Crystal record: CsRb4F5 (C2/m)

The starting structure is a calculated one from the Alexandria database (agm006087716).

Method
We optimised the atoms and lattice with plane-wave r2SCAN in our DFT code, keeping the symmetry. We then ran the hybrid HSE06 (our DFT code) and the hybrid r2SCAN50+SOC (our DFT code) on the result. For comparison we relaxed it with PBEsol (our DFT code).

Computing times, on virtual CPUs of a shared AMD EPYC server
Method | k-points | One run
r2SCAN (our DFT code) | 7×7×7 | 93 s on 1 CPU
PBEsol (our DFT code) | 7×7×7 | 70 s on 1 CPU
HLE17 (VASP) | 7×7×7 | not given
r2SCAN+D3(BJ) (our DFT code) | 7×7×7 | 76 s on 1 CPU
HSE06 (our DFT code) | 4×4×4 | 43 s on 2 CPUs
r2SCAN50+SOC (our DFT code) | 4×4×4 | 7.2 min on 8 CPUs
HSE06+BSE (VASP) | 5×5×5 | not given
One run is the wall time to compute the 10-atom cell from scratch, at fixed geometry with those k-points, plus any analysis of its bands, orbitals and charges, which differs between methods. The time of a method with +BSE in its name includes its semilocal bands and screening, but not the run whose gap it borrows.

r2SCAN50 is a global hybrid on r2SCAN. r2SCAN50 typically makes a semiconductor's gap 2.2 eV too wide.

Structure
data_CsRb4F5
_symmetry_space_group_name_H-M 'C2/m'
_symmetry_Int_Tables_number 12
_cell_length_a 13.392
_cell_length_b 4.039
_cell_length_c 9.899
_cell_angle_alpha 90
_cell_angle_beta 119.49
_cell_angle_gamma 90
loop_
_atom_site_label
_atom_site_fract_x
_atom_site_fract_y
_atom_site_fract_z
F1 0 0 0.5
F2 0.2033 0 0.3097
F3 0.3931 0 0.1068
Rb1 0.2008 0 0.7958
Rb2 0.4012 0 0.5979
Cs1 0 0 0

Cs has 6 F at 2.93 to 2.96 Å; Rb has 6 F at 2.78 to 2.88 Å.

Properties
Property | Method and value
Band gap (eV) | r2SCAN gives 6.29, HSE06 gives 7.51, PBEsol gives 5.53, r2SCAN50+SOC gives 11.02
Formation energy (eV/atom) | r2SCAN gives −2.867, PBEsol gives −2.661
Volume per atom (Å³) | r2SCAN gives 23.31, PBEsol gives 22.92
Mean static permittivity | r2SCAN gives 6.6, PBEsol gives 7.7
Harmonic-mean electron mass (m_e) | r2SCAN gives 0.463
Long-wavelength refractive index | r2SCAN gives 1.45, PBEsol gives 1.49

In r2SCAN the gap is indirect; the valence edge is mainly F p; the conduction edge is mainly Rb s. Excitons were added by the Bethe-Salpeter equation (HSE06+BSE, in VASP), on PBEsol bands moved rigidly to the gap of HSE06. In tests, such excitons' binding energies lay up to 35% above those of published calculations. The ions are held still. In a polar crystal their screening weakens the real binding, at times severalfold if it is well under 1 eV. The equation's k-mesh and limited bands can put its refractive index 5% off, or 10% near the absorption edge. HSE06's gap is often 1 to 3 eV too narrow in a wide-gap crystal, and about 1 eV in a thin film, which puts the excitons too low by as much, and an index up to 15% too high. In HSE06+BSE, the lowest direct exciton's binding energy is 1.23 eV, the lowest bright exciton's energy is 6.41 eV and the mean refractive index at 589 nm is 1.51. The binding energy counts from the smallest direct gap, and that exciton is bright.

Stability
At 0 K, r2SCAN finds no imaginary vibration at the zone centre.